YNbSe4 (P2/m)

The starting structure is that of HfSe2 (P-3m1), with Hf replaced by equal parts of Y and Nb in one ordered arrangement.

Method
VASP relaxed the cell in PBE+D3(BJ), with PBE PAW potentials (Se, Y_sv, Nb_sv), a 450 eV cutoff, Gaussian smearing of 0.1 eV.

Computing times, on virtual CPUs of a shared server
Method | k-points | One run
PBE+D3(BJ) (VASP) | 7×11×6 | 3.9 min on 1 CPU
One run is the wall time to compute the 6-atom cell from scratch, at fixed geometry with those k-points, plus any analysis of its bands, orbitals and charges, which differs between methods.

The density of states is a broadened average over interpolated bands, and can be 20% or more from the value at the Fermi level itself.

Structure
Monoclinic, P2/m (No. 10), with a = 5.886 Å, b = 3.697 Å, c = 6.674 Å, β = 91.0°
Se 2n (0.733, 1/2, 0.145), 2m (0.274, 0, 0.305)
Y 1f (0, 1/2, 1/2)
Nb 1a (0, 0, 0)

Properties
Formation energy (eV/atom): PBE+D3(BJ) gives −1.108
Volume per atom (Å³): PBE+D3(BJ) gives 24.20
Density of states at E_F (states/eV per atom): PBE+D3(BJ) gives 0.18

It has no band gap in PBE+D3(BJ), and the states at the Fermi level are mainly Se p and Nb d.